Relaxed structures: Sb4Al2P3As3

Hydrostatic pressure was applied to Sb4Al2P3As3. The atoms and the lattice relaxed at each pressure.

Sb4Al2P3As3 (P3m1), unstable to distortion according to a learned potential, relaxed in PBE+D3(BJ) (VASP):
{"group": "P3m1", "cell": {"a": 3.871, "c": 25.49}, "sites": [["Al", "1b", "1/3", "2/3", 0.0009], ["Al", "1c", "2/3", "1/3", 0.5052], ["As", "1b", "1/3", "2/3", 0.4738], ["As", "1c", "2/3", "1/3", 0.2859], ["As", "1c", "2/3", "1/3", 0.606], ["P", "1b", "1/3", "2/3", 0.0977], ["P", "1b", "1/3", "2/3", 0.7943], ["P", "1c", "2/3", "1/3", 0.976], ["Sb", "1b", "1/3", "2/3", 0.3454], ["Sb", "1b", "1/3", "2/3", 0.665], ["Sb", "1c", "2/3", "1/3", 0.1511], ["Sb", "1c", "2/3", "1/3", 0.8489]]}

Sb4Al2P3As3 (P3m1), at 1 GPa, relaxed in PBE+D3(BJ) (VASP):
{"group": "P3m1", "cell": {"a": 3.841, "c": 24.706}, "sites": [["Al", "1b", "1/3", "2/3", 0.9997], ["Al", "1c", "2/3", "1/3", 0.505], ["As", "1b", "1/3", "2/3", 0.4713], ["As", "1c", "2/3", "1/3", 0.2846], ["As", "1c", "2/3", "1/3", 0.6075], ["P", "1b", "1/3", "2/3", 0.0982], ["P", "1b", "1/3", "2/3", 0.7922], ["P", "1c", "2/3", "1/3", 0.9724], ["Sb", "1b", "1/3", "2/3", 0.3466], ["Sb", "1b", "1/3", "2/3", 0.6692], ["Sb", "1c", "2/3", "1/3", 0.1541], ["Sb", "1c", "2/3", "1/3", 0.8492]]}

Sb4Al2P3As3 (P3m1), at 2 GPa, relaxed in PBE+D3(BJ) (VASP):
{"group": "P3m1", "cell": {"a": 3.814, "c": 24.463}, "sites": [["Al", "1b", "1/3", "2/3", 0.9996], ["Al", "1c", "2/3", "1/3", 0.5049], ["As", "1b", "1/3", "2/3", 0.4702], ["As", "1c", "2/3", "1/3", 0.284], ["As", "1c", "2/3", "1/3", 0.6075], ["P", "1b", "1/3", "2/3", 0.0984], ["P", "1b", "1/3", "2/3", 0.7917], ["P", "1c", "2/3", "1/3", 0.9715], ["Sb", "1b", "1/3", "2/3", 0.3469], ["Sb", "1b", "1/3", "2/3", 0.6702], ["Sb", "1c", "2/3", "1/3", 0.1552], ["Sb", "1c", "2/3", "1/3", 0.8497]]}

Sb4Al2P3As3 (P3m1), at 3 GPa, relaxed in PBE+D3(BJ) (VASP):
{"group": "P3m1", "cell": {"a": 3.79, "c": 24.293}, "sites": [["Al", "1b", "1/3", "2/3", 0.9997], ["Al", "1c", "2/3", "1/3", 0.505], ["As", "1b", "1/3", "2/3", 0.4694], ["As", "1c", "2/3", "1/3", 0.2834], ["As", "1c", "2/3", "1/3", 0.6076], ["P", "1b", "1/3", "2/3", 0.0986], ["P", "1b", "1/3", "2/3", 0.7912], ["P", "1c", "2/3", "1/3", 0.9708], ["Sb", "1b", "1/3", "2/3", 0.3471], ["Sb", "1b", "1/3", "2/3", 0.671], ["Sb", "1c", "2/3", "1/3", 0.156], ["Sb", "1c", "2/3", "1/3", 0.85]]}

Sb4Al2P3As3 (P3m1), at 4 GPa, relaxed in PBE+D3(BJ) (VASP):
{"group": "P3m1", "cell": {"a": 3.767, "c": 24.135}, "sites": [["Al", "1b", "1/3", "2/3", 0.9997], ["Al", "1c", "2/3", "1/3", 0.505], ["As", "1b", "1/3", "2/3", 0.4686], ["As", "1c", "2/3", "1/3", 0.283], ["As", "1c", "2/3", "1/3", 0.6077], ["P", "1b", "1/3", "2/3", 0.0987], ["P", "1b", "1/3", "2/3", 0.7909], ["P", "1c", "2/3", "1/3", 0.9702], ["Sb", "1b", "1/3", "2/3", 0.3474], ["Sb", "1b", "1/3", "2/3", 0.6718], ["Sb", "1c", "2/3", "1/3", 0.1568], ["Sb", "1c", "2/3", "1/3", 0.8504]]}
